Relaxed structures: La4BiSb3

A uniaxial stress strained La4BiSb3 along [001]. Positive strain is tensile. The atoms and the rest of the lattice relaxed, so that the only stress is the imposed one.

La4BiSb3 (Pm-3m), relaxed in r2SCAN+SOC (our DFT code):
{"group": "Pm-3m", "cell": {"a": 6.579}, "sites": [["Bi", "1b", 0.5, 0.5, 0.5], ["La", "1a", 0, 0, 0], ["La", "3c", 0, 0.5, 0.5], ["Sb", "3d", 0, 0, 0.5]]}

La4BiSb3 (Pm-3m), relaxed in PBE+D3(BJ) (CP2K):
{"group": "Pm-3m", "cell": {"a": 6.501}, "sites": [["Bi", "1b", 0.5, 0.5, 0.5], ["La", "1a", 0, 0, 0], ["La", "3c", 0, 0.5, 0.5], ["Sb", "3d", 0, 0, 0.5]]}

La4BiSb3 (Pm-3m), -0.75% uniaxial strain along [001], relaxed in r2SCAN (our DFT code):
{"group": "P4/mmm", "cell": {"a": 6.592, "c": 6.537}, "sites": [["Bi", "1d", 0.5, 0.5, 0.5], ["La", "1a", 0, 0, 0], ["La", "1c", 0.5, 0.5, 0], ["La", "2e", 0, 0.5, 0.5], ["Sb", "1b", 0, 0, 0.5], ["Sb", "2f", 0, 0.5, 0]]}

La4BiSb3 (Pm-3m), -0.75% uniaxial strain along [001], relaxed in PBE (our DFT code):
{"group": "P4/mmm", "cell": {"a": 6.582, "c": 6.528}, "sites": [["Bi", "1d", 0.5, 0.5, 0.5], ["La", "1a", 0, 0, 0], ["La", "1c", 0.5, 0.5, 0], ["La", "2e", 0, 0.5, 0.5], ["Sb", "1b", 0, 0, 0.5], ["Sb", "2f", 0, 0.5, 0]]}

La4BiSb3 (Pm-3m), -0.75% uniaxial strain along [001], relaxed in PBE+D3(BJ) (CP2K):
{"group": "P4/mmm", "cell": {"a": 6.507, "c": 6.452}, "sites": [["Bi", "1d", 0.5, 0.5, 0.5], ["La", "1a", 0, 0, 0], ["La", "1c", 0.5, 0.5, 0], ["La", "2e", 0, 0.5, 0.5], ["Sb", "1b", 0, 0, 0.5], ["Sb", "2f", 0, 0.5, 0]]}

La4BiSb3 (Pm-3m), -1.5% uniaxial strain along [001], relaxed in r2SCAN (our DFT code):
{"group": "P4/mmm", "cell": {"a": 6.597, "c": 6.487}, "sites": [["Bi", "1d", 0.5, 0.5, 0.5], ["La", "1a", 0, 0, 0], ["La", "1c", 0.5, 0.5, 0], ["La", "2e", 0, 0.5, 0.5], ["Sb", "1b", 0, 0, 0.5], ["Sb", "2f", 0, 0.5, 0]]}

La4BiSb3 (Pm-3m), -1.5% uniaxial strain along [001], relaxed in PBE (our DFT code):
{"group": "P4/mmm", "cell": {"a": 6.586, "c": 6.478}, "sites": [["Bi", "1d", 0.5, 0.5, 0.5], ["La", "1a", 0, 0, 0], ["La", "1c", 0.5, 0.5, 0], ["La", "2e", 0, 0.5, 0.5], ["Sb", "1b", 0, 0, 0.5], ["Sb", "2f", 0, 0.5, 0]]}

La4BiSb3 (Pm-3m), -1.5% uniaxial strain along [001], relaxed in PBE+D3(BJ) (CP2K):
{"group": "P4/mmm", "cell": {"a": 6.511, "c": 6.404}, "sites": [["Bi", "1d", 0.5, 0.5, 0.5], ["La", "1a", 0, 0, 0], ["La", "1c", 0.5, 0.5, 0], ["La", "2e", 0, 0.5, 0.5], ["Sb", "1b", 0, 0, 0.5], ["Sb", "2f", 0, 0.5, 0]]}

La4BiSb3 (Pm-3m), -2.25% uniaxial strain along [001], relaxed in r2SCAN (our DFT code):
{"group": "P4/mmm", "cell": {"a": 6.603, "c": 6.438}, "sites": [["Bi", "1d", 0.5, 0.5, 0.5], ["La", "1a", 0, 0, 0], ["La", "1c", 0.5, 0.5, 0], ["La", "2e", 0, 0.5, 0.5], ["Sb", "1b", 0, 0, 0.5], ["Sb", "2f", 0, 0.5, 0]]}

La4BiSb3 (Pm-3m), -2.25% uniaxial strain along [001], relaxed in PBE (our DFT code):
{"group": "P4/mmm", "cell": {"a": 6.59, "c": 6.429}, "sites": [["Bi", "1d", 0.5, 0.5, 0.5], ["La", "1a", 0, 0, 0], ["La", "1c", 0.5, 0.5, 0], ["La", "2e", 0, 0.5, 0.5], ["Sb", "1b", 0, 0, 0.5], ["Sb", "2f", 0, 0.5, 0]]}

La4BiSb3 (Pm-3m), -2.25% uniaxial strain along [001], relaxed in r2SCAN+SOC (our DFT code):
{"group": "P4/mmm", "cell": {"a": 6.596, "c": 6.431}, "sites": [["Bi", "1d", 0.5, 0.5, 0.5], ["La", "1a", 0, 0, 0], ["La", "1c", 0.5, 0.5, 0], ["La", "2e", 0, 0.5, 0.5], ["Sb", "1b", 0, 0, 0.5], ["Sb", "2f", 0, 0.5, 0]]}

La4BiSb3 (Pm-3m), -2.25% uniaxial strain along [001], relaxed in PBE+D3(BJ) (CP2K):
{"group": "P4/mmm", "cell": {"a": 6.515, "c": 6.355}, "sites": [["Bi", "1d", 0.5, 0.5, 0.5], ["La", "1a", 0, 0, 0], ["La", "1c", 0.5, 0.5, 0], ["La", "2e", 0, 0.5, 0.5], ["Sb", "1b", 0, 0, 0.5], ["Sb", "2f", 0, 0.5, 0]]}

La4BiSb3 (Pm-3m), -2.25% uniaxial strain along [001], other dimensions held, relaxed in r2SCAN (our DFT code):
{"group": "P4/mmm", "cell": {"a": 6.586, "c": 6.438}, "sites": [["Bi", "1d", 0.5, 0.5, 0.5], ["La", "1a", 0, 0, 0], ["La", "1c", 0.5, 0.5, 0], ["La", "2e", 0, 0.5, 0.5], ["Sb", "1b", 0, 0, 0.5], ["Sb", "2f", 0, 0.5, 0]]}

La4BiSb3 (Pm-3m), -2.25% uniaxial strain along [001], other dimensions held, relaxed in PBE (our DFT code):
{"group": "P4/mmm", "cell": {"a": 6.577, "c": 6.429}, "sites": [["Bi", "1d", 0.5, 0.5, 0.5], ["La", "1a", 0, 0, 0], ["La", "1c", 0.5, 0.5, 0], ["La", "2e", 0, 0.5, 0.5], ["Sb", "1b", 0, 0, 0.5], ["Sb", "2f", 0, 0.5, 0]]}

La4BiSb3 (Pm-3m), -2.25% uniaxial strain along [001], other dimensions held, relaxed in PBE+D3(BJ) (CP2K):
{"group": "P4/mmm", "cell": {"a": 6.501, "c": 6.355}, "sites": [["Bi", "1d", 0.5, 0.5, 0.5], ["La", "1a", 0, 0, 0], ["La", "1c", 0.5, 0.5, 0], ["La", "2e", 0, 0.5, 0.5], ["Sb", "1b", 0, 0, 0.5], ["Sb", "2f", 0, 0.5, 0]]}
